Trigonal VMoCSi from first principles

VMoCSi was modelled from WMoCSi (P3m1; itself made from MoC by substitution) by replacing W by V.

How was it computed?
PBEsol: plane-wave DFT (VASP), gave the structure
MACE-MPA-0: machine-learned potential, relaxed for itself

Computing times, on virtual CPUs of a shared server
Method | k-points | One run
PBEsol (VASP) | 16×16×6 | 59 s on 1 CPU
MACE-MPA-0 | n/a | under 1 s on 1 CPU
One run is the wall time to compute the 4-atom cell from scratch, at fixed geometry with those k-points, plus any analysis of its bands, orbitals and charges, which differs between methods.

The formation energy's elemental references include diamond-cubic C. The plasma energy is the unscreened one, from the bands' slopes on the Fermi surface, which was sampled on a fine grid of its own, and not on the k-mesh. It is not the plasmon's energy, which is shifted by transitions between bands. Among metals that have been measured, Drude fits to optical data mostly come within 10% of such values for simple and noble metals. They are up to about 40% lower for transition metals and their compounds, and lower still for strongly correlated ones. The mean over directions is a root mean square. The product ρλ of resistivity and mean free path follows from the Fermi surface alone, which was sampled on a fine grid of its own, and not on the k-mesh. It assumes one mean free path λ for all electrons, and gives neither ρ nor λ by itself. The smaller it is, the less resistivity a thin film's or wire's surfaces add. As a guide to real films it is rough: among metals that have been measured, fits to resistivity against thickness match it for some, and are larger for most, at times tenfold. The mean over directions is a harmonic one.

Where are the atoms?
Trigonal, P3m1 (No. 156), with a = 2.857 Å, c = 6.621 Å
C 1b (1/3, 2/3, 0.244)
Si 1b (1/3, 2/3, 0.755)
Mo 1a (0, 0, 0.454)
V 1a (0, 0, 0.047)

What does the calculation predict?
Formation energy (eV/atom): PBEsol gives −0.249, MACE-MPA-0 gives −0.209
Volume per atom (Å³): PBEsol gives 11.70, MACE-MPA-0 gives 11.96
Drude plasma energy (mean over directions), in eV: PBEsol gives 3.70
Resistivity times mean free path, ρλ (mean over directions), in 10⁻¹⁶ Ω m²: PBEsol gives 11.6

It has no band gap in PBEsol, and the states at the Fermi level are mainly V d and Mo d.

What is known of its stability?
At 0 K, PBEsol finds no imaginary vibration at the zone centre.